Crystal record: Sc2Ta5VRu8 (I4/mmm)

Sc2Ta5VRu8 was derived from ScV3Ru4 (P4/mmm) by replacing 83.3% of the V by Ta in an ordered pattern.

Our DFT code relaxed the cell in r2SCAN, with our DFT code's soft PAW datasets, plane waves to 500 eV, Gaussian smearing of 0.1 eV. That geometry also served for the hybrid HSE06 (our DFT code). A copy was also relaxed with PBEsol (our DFT code) and the machine-learned potential PET-OMat-S.

Computing times, on virtual CPUs of a shared AMD EPYC server
Method | k-points | One run
r2SCAN (our DFT code) | 6×6×6 | 2.4 min on 2 CPUs
r2SCAN (VASP) | 6×6×6 | not given
PBEsol (our DFT code) | 6×6×6 | 2.3 min on 1 CPU
HSE06 (our DFT code) | 6×6×6 | 2.7 min on 16 CPUs
PET-OMat-S | n/a | under 1 s on 1 CPU
One run is the wall time to compute the 16-atom cell from scratch, at fixed geometry with those k-points, plus any analysis of its bands, orbitals and charges, which differs between methods.

r2SCAN tends to overstate a metal's moments. HSE06 tends to make a metal's bands too wide and its moments too large, so a GGA is often nearer to measurement. The density of states is a broadened average over interpolated bands, and can be 20% or more from the value at the Fermi level itself. The spins were started parallel, and another order may lie lower.

Property | r2SCAN | HSE06 | PBEsol | PET-OMat-S
Formation energy (eV/atom) | −0.523 | n/a | −0.424 | −0.427
Spin moment per atom (μB) | 0.15 | 0.16 | 0.11 | n/a
Volume per atom (Å³) | 15.55 | n/a | 15.24 | 15.76
Bulk modulus (GPa) | n/a | n/a | 241 | 217
Density of states within 0.4 eV of E_F (states/eV per atom) | 0.63 | 0.25 | 0.81 | n/a
Shear modulus (GPa) | n/a | n/a | 90 | 78

It has no band gap in r2SCAN, and the states at the Fermi level are mainly Ru d and Ta d. It has none in HSE06 either.

At 0 K, PBEsol finds no imaginary vibration at the zone centre. Its r2SCAN energy of mixing from ScV3Ru4 and ScTa3Ru4 in the P4/mmm structure is −28 meV/atom.

{"space_group": "I4/mmm (No. 139)", "abc_angstrom": [6.297, 6.297, 12.544], "angles": [90, 90, 90], "sites": [["Sc", "4d", 0, 0.5, 0.25], ["Ta", "4c", 0, 0.5, 0], ["Ta", "4e", 0, 0, 0.2431], ["Ta", "2b", 0, 0, 0.5], ["V", "2a", 0, 0, 0], ["Ru", "16m", 0.2528, 0.2528, 0.1235]]}